Relaxed structures: MgSc6SnN8

One point defect at a time was put into MgSc6SnN8: N vacancy (next to 3 Sc and 1 Sn); N vacancy (next to 1 Mg and 3 Sc). The perfect cell has 32 atoms. Its lattice was held, and the atoms relaxed.

MgSc6SnN8 (P-42m), relaxed in HSE06:
{"group": "P-42m", "cell": {"a": 4.873, "c": 9.661}, "sites": [["Mg", "1a", 0, 0, 0], ["N", "4n", 0.2481, 0.2481, 0.6222], ["N", "4n", 0.2545, 0.2545, 0.1287], ["Sc", "1b", 0.5, 0.5, 0.5], ["Sc", "1d", 0.5, 0.5, 0], ["Sc", "4m", 0, 0.5, 0.2438], ["Sn", "1c", 0, 0, 0.5]]}

A neutral N vacancy (next to 3 Sc and 1 Sn) in MgSc6SnN8 (P-42m), 32-atom cell, spin-polarized, relaxed in HSE06:
31
Lattice="-4.8728 4.8728 0 -4.8728 -4.8728 0 0 -4.8728 9.6613" pbc="T T T"
Sc -7.306 -2.433 0.01
N -3.64 -1.226 1.234
N -6.099 1.233 1.234
N -6.117 -3.656 1.267
N -8.528 -1.244 1.267
Sc -2.472 0.005 2.334
Sc -4.867 2.401 2.334
Sc -4.86 -2.445 2.375
Sc -7.318 0.013 2.375
N -6.082 -1.209 3.637
N -3.667 1.206 3.636
N -3.657 -3.657 3.681
Sn -4.95 -4.95 4.789
Sc -2.469 -2.469 4.849
Sc -7.301 -2.428 4.846
Sn -4.879 -0.006 4.819
N -3.63 -6.072 6.038
N -6.072 -3.63 6.038
N -1.193 -3.647 5.99
N -3.647 -1.193 5.99
Sc -4.858 -7.293 7.301
Sc -7.293 -4.858 7.301
Sc -2.428 -4.861 7.301
Sc -4.861 -2.428 7.301
N -6.115 -6.115 8.424
N -8.505 -3.633 8.426
N -3.618 -3.618 8.43
N -6.106 -1.233 8.42
Mg -4.87 -4.87 9.643
Sc -7.303 -2.43 9.653
Mg -4.874 -0.002 9.656

A neutral N vacancy (next to 3 Sc and 1 Sn) in MgSc6SnN8 (P-42m), 32-atom cell, spin-polarized, relaxed in PBEsol:
31
Lattice="-4.8591 4.8591 0 -4.8591 -4.8591 0 0 -4.8591 9.6201" pbc="T T T"
Sc -7.287 -2.427 0.012
N -3.62 -1.221 1.236
N -6.08 1.239 1.236
N -6.096 -3.643 1.257
N -8.502 -1.237 1.257
Sc -2.458 0.014 2.333
Sc -4.845 2.401 2.333
Sc -4.844 -2.436 2.366
Sc -7.295 0.016 2.366
N -6.072 -1.213 3.612
N -3.649 1.21 3.612
N -3.639 -3.639 3.656
Sn -4.949 -4.949 4.747
Sc -2.464 -2.464 4.835
Sc -7.282 -2.423 4.826
Sn -4.865 -0.006 4.801
N -3.627 -6.062 6.011
N -6.062 -3.627 6.011
N -1.203 -3.632 5.976
N -3.632 -1.203 5.976
Sc -4.846 -7.274 7.269
Sc -7.274 -4.846 7.269
Sc -2.429 -4.848 7.263
Sc -4.848 -2.429 7.263
N -6.098 -6.098 8.394
N -8.478 -3.619 8.392
N -3.61 -3.61 8.396
N -6.092 -1.233 8.378
Mg -4.854 -4.854 9.609
Sc -7.279 -2.42 9.614
Mg -4.86 -0.001 9.611

A neutral N vacancy (next to 3 Sc and 1 Sn) in MgSc6SnN8 (P-42m), 32-atom cell, spin-polarized, relaxed in r2SCAN:
31
Lattice="-4.879 4.879 0 -4.879 -4.879 0 0 -4.879 9.6783" pbc="T T T"
Sc -7.316 -2.437 0.011
N -3.646 -1.225 1.234
N -6.104 1.233 1.234
N -6.121 -3.665 1.263
N -8.544 -1.242 1.263
Sc -2.47 0.005 2.344
Sc -4.874 2.409 2.344
Sc -4.866 -2.449 2.378
Sc -7.328 0.013 2.378
N -6.093 -1.214 3.64
N -3.671 1.208 3.64
N -3.658 -3.658 3.685
Sn -4.963 -4.963 4.786
Sn -4.887 -0.008 4.829
Sc -2.466 -2.466 4.852
Sc -7.311 -2.432 4.856
N -1.199 -3.648 6.003
N -3.648 -1.199 6.003
N -3.635 -6.08 6.05
N -6.08 -3.635 6.05
Sc -4.864 -7.302 7.315
Sc -7.302 -4.864 7.315
Sc -2.433 -4.865 7.312
Sc -4.865 -2.433 7.312
N -6.12 -6.12 8.446
N -8.518 -3.639 8.445
N -6.111 -1.232 8.437
N -3.627 -3.627 8.451
Mg -4.876 -4.876 9.664
Sc -7.311 -2.432 9.671
Mg -4.881 -0.002 9.671

A neutral N vacancy (next to 1 Mg and 3 Sc) in MgSc6SnN8 (P-42m), 32-atom cell, spin-polarized, relaxed in HSE06:
31
Lattice="-4.8728 4.8728 0 -4.8728 -4.8728 0 0 -4.8728 9.6613" pbc="T T T"
Mg -4.87 -4.876 0.021
Sc -7.291 -2.455 0.017
N -8.497 -1.249 1.217
N -6.146 1.273 1.224
N -6.101 -3.645 1.305
Sc -7.327 -0.009 2.346
Sc -4.864 2.454 2.346
Sc -4.885 -2.443 2.445
Sc -2.43 0.012 2.445
N -3.688 -3.695 3.64
N -6.129 -1.225 3.64
N -1.178 -1.185 3.64
N -3.648 1.256 3.64
Sc -2.468 -2.405 4.771
Sn -4.827 -0.045 4.779
Sn -4.859 -4.887 4.854
Sc -7.317 -2.428 4.855
N -6.076 -3.67 6.026
N -1.192 -3.681 5.956
N -3.655 -1.218 6.047
N -3.661 -6.085 6.05
Sc -4.886 -7.326 7.284
Sc -7.313 -4.883 7.305
Sc -2.419 -4.86 7.284
Sc -4.863 -2.432 7.305
N -6.115 -6.125 8.415
N -8.505 -3.624 8.432
N -3.62 -3.631 8.415
N -6.121 -1.241 8.432
Mg -4.928 -4.818 9.593
Sc -7.292 -2.453 9.608

A neutral N vacancy (next to 1 Mg and 3 Sc) in MgSc6SnN8 (P-42m), 32-atom cell, spin-polarized, relaxed in PBEsol (doubtful):
31
Lattice="-4.8591 4.8591 0 -4.8591 -4.8591 0 0 -4.8591 9.6201" pbc="T T T"
Sc -7.279 -2.44 0.005
Mg -9.702 -0.016 0.009
N -8.468 -1.25 1.23
N -6.12 1.26 1.207
N -6.074 -3.644 1.261
Sc -7.287 -0.001 2.335
Sc -4.859 2.428 2.335
Sc -4.891 -2.463 2.399
Sc -2.396 0.032 2.399
N -3.654 -3.634 3.605
N -6.075 -1.231 3.613
N -1.225 -1.205 3.605
N -3.628 1.216 3.613
Sn -4.861 -4.857 4.817
Sc -7.291 -2.427 4.822
Sc -2.432 -2.427 4.8
Sn -4.849 -0.01 4.805
N -3.644 -6.074 6.013
N -1.206 -3.654 5.989
N -6.076 -3.642 6.014
N -3.638 -1.221 6.003
Sc -4.861 -7.29 7.271
Sc -7.295 -4.859 7.27
Sc -2.429 -4.857 7.271
Sc -4.86 -2.423 7.27
N -6.104 -6.1 8.382
N -8.48 -3.616 8.408
N -3.618 -3.614 8.382
N -6.102 -1.239 8.408
Mg -4.913 -4.805 9.562
Sc -7.271 -2.447 9.582

A neutral N vacancy (next to 1 Mg and 3 Sc) in MgSc6SnN8 (P-42m), 32-atom cell, spin-polarized, relaxed in r2SCAN:
31
Lattice="-4.879 4.879 0 -4.879 -4.879 0 0 -4.879 9.6783" pbc="T T T"
Mg -4.875 -4.883 0.019
Sc -7.3 -2.458 0.015
N -8.51 -1.248 1.216
N -6.149 1.27 1.221
N -6.104 -3.654 1.295
Sc -4.895 -2.446 2.443
Sc -7.336 -0.007 2.35
Sc -2.433 0.016 2.443
Sc -4.872 2.457 2.35
N -3.69 -3.691 3.641
N -6.139 -1.23 3.641
N -1.188 -1.189 3.641
N -3.649 1.26 3.641
Sc -2.467 -2.412 4.785
Sn -4.832 -0.047 4.788
Sn -4.867 -4.891 4.86
Sc -7.327 -2.431 4.864
N -6.087 -3.671 6.042
N -1.192 -3.687 5.97
N -3.663 -6.095 6.065
N -3.654 -1.225 6.062
Sc -4.891 -7.336 7.298
Sc -7.322 -4.886 7.32
Sc -2.422 -4.867 7.298
Sc -4.872 -2.436 7.32
N -6.118 -6.13 8.435
N -3.628 -3.64 8.435
N -8.519 -3.631 8.454
N -6.127 -1.239 8.454
Mg -4.938 -4.82 9.61
Sc -7.305 -2.453 9.631
